W2NiPt (Pmm2)

W2NiPt was derived from W2IrPt (Pmm2; itself made from MoIr by substitution) by replacing Ir by Co, then replacing Co by Ni.

How was it computed?
The geometry is from r2SCAN (VASP, 500 eV cutoff) under symmetry constraints. Values from PBEsol (VASP) and the machine-learned potential PET-OMat-S follow a separate relaxation.

Computing times, on virtual CPUs of a shared Intel Xeon server
Method | k-points | One run
r2SCAN (VASP) | 14×9×8 | not given
r2SCAN (GPAW) | 14×9×8 | 4.1 min on 8 CPUs
PBEsol (VASP) | 14×9×8 | not given
SCAN (VASP) | 14×9×8 | not given
PET-OMat-S | n/a | under 1 s on 1 CPU
One run is the wall time to compute the 4-atom cell from scratch, at fixed geometry with those k-points, plus any analysis of its bands, orbitals and charges, which differs between methods.

The properties listed below are for a state with no moment on Ni. The Fermi velocity is from interpolated bands, which at times puts it 10 to 20% too low. The density of states is a broadened average over interpolated bands, and can be 20% or more from the value at the Fermi level itself.

Where are the atoms?
{"space_group": "Pmm2 (No. 25)", "abc_angstrom": [2.7, 4.378, 4.852], "angles": [90, 90, 90], "sites": [["W", "1a", 0, 0, 0.1714], ["W", "1b", 0, 0.5, 0.8416], ["Ni", "1d", 0.5, 0.5, 0.3344], ["Pt", "1c", 0.5, 0, 0.6526]]}

What is known of its stability?
At 0 K, PET-OMat-S finds no imaginary vibration in a supercell of 64 atoms.

What does the calculation predict?
Formation energy (eV/atom): r2SCAN gives −0.055, PBEsol gives −0.109, PET-OMat-S gives −0.092
Volume per atom (Å³): r2SCAN gives 14.34, PBEsol gives 14.13, PET-OMat-S gives 14.60
Bulk modulus (GPa): PET-OMat-S gives 266
Density of states at E_F (states/eV per atom): r2SCAN gives 0.65, PBEsol gives 0.70
Mean Fermi velocity (10⁵ m/s): r2SCAN gives 3.9, PBEsol gives 3.7

It has no band gap in r2SCAN, and the states at the Fermi level are mainly W d and Ni d.